Zr2CTe (P63/mmc)

This crystal was modelled from Zr2CS (P63/mmc) by replacing S by Te.

How was it computed?
Structure relaxed by r2SCAN in the program VASP. Relaxed separately: PBEsol (VASP) and the machine-learned potential SevenNet-0.

Computing times, on virtual CPUs of a shared Intel Xeon server
Method | k-points | One run
r2SCAN (VASP) | 12×12×3 | not given
r2SCAN (GPAW) | 12×12×3 | 2.2 min on 6 CPUs
PBEsol (VASP) | 12×12×3 | not given
TPSS (VASP) | 12×12×3 | not given
SevenNet-0 | n/a | under 1 s on 1 CPU
One run is the wall time to compute the 8-atom cell from scratch, at fixed geometry with those k-points, plus any analysis of its bands, orbitals and charges, which differs between methods.

The formation energy's elemental references include diamond-cubic C. The density of states is a broadened average over interpolated bands, and can be 20% or more from the value at the Fermi level itself.

What does the calculation predict?
Property | r2SCAN | PBEsol | SevenNet-0
Formation energy (eV/atom) | −1.090 | −1.020 | −0.931
Volume per atom (Å³) | 18.25 | 17.65 | 18.48
Bulk modulus (GPa) | n/a | n/a | 125
Density of states at E_F (states/eV per atom) | 0.23 | 0.24 | n/a
Highest phonon at Γ (cm⁻¹) | n/a | n/a | 371

It has no band gap in r2SCAN, and the states at the Fermi level are mainly Zr d. Local-orbital PBEsol in the program SIESTA disagrees on the highest TO phonon at Γ, giving 531 cm⁻¹.

What is known of its stability?
At 0 K, local-orbital PBEsol in the program SIESTA finds no imaginary vibration at the zone centre.

Where are the atoms?
The crystal is hexagonal, P63/mmc (No. 194), with a = 3.564 Å, c = 13.275 Å. Its sites are C 2a (0, 0, 0); Te 2d (2/3, 1/3, 1/4); Zr 4f (1/3, 2/3, 0.0885).